Relaxed structures: Pt3In2

In Pt3In2, one In atom in 16 (site 3 of 3) was replaced by Si or Ru. All runs used one cell of 40 atoms, in which the atoms and the lattice relaxed.

Si substituting for In (site 3 of 3) in Pt3In2 (P63/mmc), 1 in 16, relaxed in r2SCAN:
40
Lattice="5.5896 0 0 -2.7948 4.8408 0 0 0 27.7014" pbc="T T T"
In 2.798 1.611 1.135
Pt 0.004 1.605 1.269
Pt -1.401 4.034 1.269
Pt 1.405 4.036 1.269
In 0.003 3.225 3.477
In -2.792 4.838 3.458
Pt 0.068 1.6 5.706
Pt -1.437 3.981 5.706
Pt 1.378 4.094 5.706
In 2.798 1.611 5.787
Si 0.003 3.225 7.739
Pt 1.595 0.458 8.192
Pt 4.398 1.146 8.192
Pt 2.4 3.23 8.192
In 2.798 1.611 10.382
In -2.792 4.838 10.38
Pt 1.393 0.802 12.586
Pt 4.201 0.799 12.586
Pt 2.799 3.233 12.586
In 0.003 3.225 12.693
In 2.798 1.611 14.988
Pt 0.003 1.602 15.096
Pt -1.402 4.036 15.096
Pt 1.408 4.036 15.096
In 0.003 3.225 17.305
In -2.792 4.838 17.305
Pt 0.003 1.602 19.515
Pt -1.402 4.036 19.515
Pt 1.408 4.036 19.515
In 2.798 1.611 19.633
In 0.003 3.225 21.912
Pt 1.392 0.8 22.031
Pt 4.203 0.8 22.031
Pt 2.797 3.234 22.031
In 2.798 1.611 24.239
In -2.792 4.838 24.238
Pt 1.391 0.8 26.448
Pt 4.204 0.799 26.448
Pt 2.798 3.235 26.448
In 0.003 3.225 26.563

Si substituting for In (site 3 of 3) in Pt3In2 (P63/mmc), 1 in 16, relaxed in PBEsol:
40
Lattice="5.5603 0 0 -2.7801 4.8153 0 0 0 27.4889" pbc="T T T"
Pt 0.004 1.599 1.231
In 2.783 1.603 1.164
Pt -1.391 4.011 1.231
Pt 1.396 4.014 1.231
In 0.003 3.208 3.445
In -2.777 4.813 3.423
Pt 0.076 1.591 5.675
In 2.783 1.603 5.707
Pt -1.434 3.953 5.675
Pt 1.366 4.08 5.675
Si 0.003 3.208 7.693
Pt 1.569 0.488 8.115
Pt 4.356 1.109 8.115
Pt 2.424 3.212 8.115
In 2.783 1.603 10.31
In -2.777 4.813 10.31
Pt 1.388 0.797 12.519
Pt 4.178 0.797 12.519
Pt 2.783 3.214 12.519
In 0.003 3.208 12.562
In 2.783 1.603 14.921
Pt 0.003 1.596 14.962
Pt -1.393 4.014 14.962
Pt 1.399 4.014 14.962
In 0.003 3.208 17.176
In -2.777 4.813 17.176
Pt 0.003 1.596 19.389
In 2.783 1.603 19.443
Pt -1.393 4.014 19.389
Pt 1.399 4.014 19.389
Pt 1.387 0.797 21.84
Pt 4.179 0.797 21.84
In 0.003 3.208 21.785
Pt 2.783 3.215 21.84
In 2.783 1.603 24.052
In -2.777 4.813 24.05
Pt 1.385 0.797 26.266
Pt 4.18 0.795 26.266
In 0.003 3.208 26.313
Pt 2.784 3.216 26.266

Ru substituting for In (site 3 of 3) in Pt3In2 (P63/mmc), 1 in 16, spin-polarized, relaxed in r2SCAN:
40
Lattice="5.5972 0 0 -2.7986 4.8473 0 0 0 27.6583" pbc="T T T"
In 2.799 1.616 1.144
Pt 0 1.606 1.282
Pt -1.408 4.044 1.282
Pt 1.408 4.044 1.282
In 0 0 3.481
In 0 3.232 3.478
Pt 0 1.615 5.711
Pt -1.4 4.04 5.711
Pt 1.4 4.04 5.711
In 2.799 1.616 5.754
Ru 0 3.232 7.963
Pt 1.39 0.803 8.15
Pt 4.207 0.803 8.15
Pt 2.799 3.242 8.15
In 0 0 10.358
In 2.799 1.616 10.354
Pt 1.392 0.804 12.558
Pt 4.205 0.804 12.558
Pt 2.799 3.24 12.558
In 0 3.232 12.664
In 2.799 1.616 14.949
Pt 0 1.607 15.071
Pt -1.407 4.044 15.071
Pt 1.407 4.044 15.071
In 0 0 17.278
In 0 3.232 17.28
Pt 0 1.606 19.486
Pt -1.408 4.044 19.486
Pt 1.408 4.044 19.486
In 2.799 1.616 19.607
In 0 3.232 21.88
Pt 1.391 0.803 22.001
Pt 4.207 0.803 22.001
Pt 2.799 3.241 22.001
In 0 0 24.208
In 2.799 1.616 24.207
Pt 1.39 0.803 26.414
Pt 4.207 0.803 26.414
Pt 2.799 3.242 26.414
In 0 3.232 26.541

Ru substituting for In (site 3 of 3) in Pt3In2 (P63/mmc), 1 in 16, spin-polarized, relaxed in PBEsol:
40
Lattice="5.5616 0 0 -2.7808 4.8164 0 0 0 27.46" pbc="T T T"
In 2.781 1.605 1.177
Pt 0 1.595 1.251
Pt -1.399 4.019 1.251
Pt 1.399 4.019 1.251
In 0 3.211 3.449
In 0 0 3.459
Pt 0 1.609 5.695
In 2.781 1.605 5.665
Pt -1.388 4.012 5.695
Pt 1.388 4.012 5.695
Ru 0 3.211 7.922
Pt 1.379 0.796 8.074
Pt 4.182 0.796 8.074
Pt 2.781 3.224 8.074
In 0 0 10.289
In 2.781 1.605 10.282
Pt 1.384 0.799 12.491
Pt 4.177 0.799 12.491
In 0 3.211 12.528
Pt 2.781 3.218 12.491
Pt 0 1.6 14.942
In 2.781 1.605 14.883
Pt -1.395 4.017 14.942
Pt 1.395 4.017 14.942
In 0 0 17.153
In 0 3.211 17.157
Pt 0 1.597 19.367
In 2.781 1.605 19.427
Pt -1.398 4.018 19.367
Pt 1.398 4.018 19.367
Pt 1.383 0.799 21.822
Pt 4.178 0.799 21.822
In 0 3.211 21.761
Pt 2.781 3.219 21.822
In 0 0 24.034
In 2.781 1.605 24.032
Pt 1.384 0.799 26.246
Pt 4.178 0.799 26.246
Pt 2.781 3.219 26.246
In 0 3.211 26.319
